Relaxed structures: Nb3Mo3SnGe

One point defect at a time was put into Nb3Mo3SnGe: Ge-on-Mo antisite; Ge-on-Sn antisite; N interstitial. The perfect cell has 32 atoms. Its lattice was held, and the atoms relaxed.

A neutral Ge-on-Mo antisite in Nb3Mo3SnGe (R3), 32-atom cell, relaxed in r2SCAN:
32
Lattice="-7.2281 4.1731 -2.9567 -7.2281 -4.1731 2.9567 0 8.3463 2.9567" pbc="T T T"
Ge -7.23 4.222 -0.782
Nb -13.564 1.567 0.009
Nb -6.349 1.624 -0.024
Nb -9.904 4.713 0
Nb -2.693 4.675 0.007
Nb -5.414 6.247 -0.008
Sn -10.863 2.085 0.69
Sn -3.614 2.074 0.706
Sn -7.222 8.36 0.697
Mo -5.389 4.212 1.436
Mo -4.508 8.865 1.448
Mo -9.074 10.448 1.399
Mo -11.764 -0.524 1.452
Mo -4.537 -0.517 1.45
Mo -0.9 2.599 1.457
Mo -12.628 4.194 1.451
Mo -8.161 5.782 1.464
Ge -8.131 2.367 1.641
Ge -7.2 -0.123 2.25
Ge -10.864 6.281 2.206
Ge -3.619 6.275 2.195
Nb -5.443 2.064 2.949
Nb -9.952 3.699 2.947
Nb -6.296 6.826 2.95
Nb -9.043 8.335 2.949
Nb -1.805 8.323 2.93
Nb -2.735 3.672 2.954
Nb -13.536 6.804 2.966
Sn -7.199 4.214 3.671
Mo -8.114 1.551 4.406
Mo -4.501 4.698 4.395
Mo -9.048 6.275 4.39

A neutral Ge-on-Mo antisite in Nb3Mo3SnGe (R3), 32-atom cell, relaxed in PBEsol:
32
Lattice="-7.1797 4.1452 -2.935 -7.1797 -4.1452 2.935 0 8.2904 2.935" pbc="T T T"
Ge -7.179 4.187 -0.774
Nb -6.295 1.606 -0.027
Nb -9.839 4.675 0
Nb -5.379 6.206 -0.006
Sn -10.794 2.069 0.689
Sn -3.588 2.062 0.703
Sn -7.175 8.301 0.695
Mo -11.684 -0.523 1.444
Mo -4.506 -0.514 1.442
Mo -0.893 2.583 1.448
Mo -12.546 4.163 1.441
Mo -5.361 4.179 1.424
Mo -4.478 8.805 1.437
Mo -9.008 10.379 1.399
Mo -8.101 5.734 1.455
Ge -8.08 2.403 1.583
Ge -7.154 -0.108 2.227
Ge -10.789 6.235 2.191
Ge -3.595 6.23 2.184
Nb -6.296 -2.585 2.943
Nb -9.851 0.503 2.94
Nb -5.407 2.048 2.928
Nb -2.715 3.646 2.932
Nb -9.886 3.671 2.932
Nb -13.444 6.754 2.944
Nb -6.256 6.775 2.929
Nb -8.985 8.276 2.927
Nb -1.795 8.268 2.911
Sn -7.153 4.181 3.648
Mo -8.063 1.542 4.376
Mo -4.471 4.664 4.364
Mo -8.985 6.232 4.36

A neutral Ge-on-Sn antisite in Nb3Mo3SnGe (R3), 32-atom cell, relaxed in r2SCAN:
{"group": "R3", "cell": {"a": 14.456, "c": 8.87}, "sites": [["Ge", "3a", 0, 0, 0.2506], ["Ge", "3a", 0, 0, 0.753], ["Ge", "9b", 0.0001, 0.4997, 0.7526], ["Mo", "9b", 0.0428, 0.3344, 0.8366], ["Mo", "9b", 0.043, 0.8343, 0.8362], ["Mo", "9b", 0.1228, 0.1212, 0.4991], ["Mo", "9b", 0.168, 0.7076, 0.8382], ["Nb", "9b", 0.0022, 0.6269, 0], ["Nb", "9b", 0.0024, 0.125, 0.0038], ["Nb", "9b", 0.039, 0.205, 0.3317], ["Nb", "9b", 0.1689, 0.4601, 0.3334], ["Sn", "9b", 0.1666, 0.3334, 0.5854]]}

A neutral Ge-on-Sn antisite in Nb3Mo3SnGe (R3), 32-atom cell, relaxed in PBEsol:
{"group": "R3", "cell": {"a": 14.359, "c": 8.805}, "sites": [["Ge", "3a", 0, 0, 0.2507], ["Ge", "3a", 0, 0, 0.7528], ["Ge", "9b", 0.0001, 0.4998, 0.7523], ["Mo", "9b", 0.0429, 0.3344, 0.8366], ["Mo", "9b", 0.043, 0.8344, 0.8362], ["Mo", "9b", 0.1227, 0.121, 0.499], ["Mo", "9b", 0.168, 0.7075, 0.8384], ["Nb", "9b", 0.0021, 0.6269, 0.0001], ["Nb", "9b", 0.0023, 0.125, 0.0038], ["Nb", "9b", 0.039, 0.205, 0.3317], ["Nb", "9b", 0.1688, 0.4601, 0.3335], ["Sn", "9b", 0.1666, 0.3334, 0.5855]]}

A neutral N interstitial in Nb3Mo3SnGe (R3), 32-atom cell, relaxed in r2SCAN:
33
Lattice="-7.2281 4.1731 -2.9567 -7.2281 -4.1731 2.9567 0 8.3463 2.9567" pbc="T T T"
Mo -4.654 3.606 -1.315
Ge -7.347 4.149 -0.767
Nb -6.417 1.568 -0.051
Nb -9.964 4.678 -0.087
Nb -5.512 6.237 -0.068
Sn -3.667 2.04 0.714
Sn -10.868 2.121 0.684
Sn -7.294 8.345 0.655
Mo -4.592 -0.55 1.389
Mo -8.178 2.598 1.401
Mo -0.973 2.616 1.409
Mo -12.705 4.193 1.398
Mo -5.484 4.196 1.411
Mo -8.179 5.719 1.363
Mo -4.575 8.9 1.386
Mo -9.145 10.426 1.365
Ge -3.647 6.334 2.04
Ge -7.291 -0.013 2.138
Ge -10.797 6.141 2.059
N -12.301 8.322 2.817
Nb -6.417 -2.59 2.898
Nb -9.954 0.515 2.896
Nb -5.515 2.053 2.895
Nb -10.02 3.666 2.898
Nb -2.775 3.677 2.886
Nb -13.632 6.769 2.902
Nb -6.385 6.807 2.881
Nb -9.108 8.314 2.892
Nb -1.852 8.326 2.894
Sn -7.337 4.189 3.574
Mo -4.574 4.874 4.088
Mo -8.208 1.551 4.331
Mo -9.16 6.284 4.346

A neutral N interstitial in Nb3Mo3SnGe (R3), 32-atom cell, relaxed in PBEsol:
33
Lattice="-7.1797 4.1452 -2.935 -7.1797 -4.1452 2.935 0 8.2904 2.935" pbc="T T T"
Mo -4.621 3.576 -1.304
Ge -7.295 4.125 -0.764
Nb -9.899 4.646 -0.084
Nb -5.476 6.198 -0.067
Nb -6.375 1.558 -0.049
Sn -3.641 2.026 0.709
Sn -10.803 2.107 0.676
Sn -7.248 8.291 0.652
Mo -4.563 -0.542 1.376
Mo -8.126 2.581 1.39
Mo -0.963 2.601 1.398
Mo -12.624 4.164 1.388
Mo -5.453 4.168 1.399
Mo -8.13 5.681 1.356
Mo -4.547 8.836 1.381
Mo -9.083 10.361 1.359
Ge -3.62 6.296 2.024
Ge -7.243 -0.015 2.124
Ge -10.74 6.103 2.054
N -12.185 8.256 2.788
Nb -6.369 -2.581 2.878
Nb -9.887 0.513 2.877
Nb -5.476 2.041 2.875
Nb -9.951 3.645 2.875
Nb -2.753 3.649 2.86
Nb -13.541 6.724 2.881
Nb -6.345 6.763 2.86
Nb -9.058 8.259 2.869
Nb -1.842 8.271 2.872
Sn -7.284 4.159 3.553
Mo -4.54 4.849 4.049
Mo -8.154 1.536 4.296
Mo -9.095 6.24 4.315
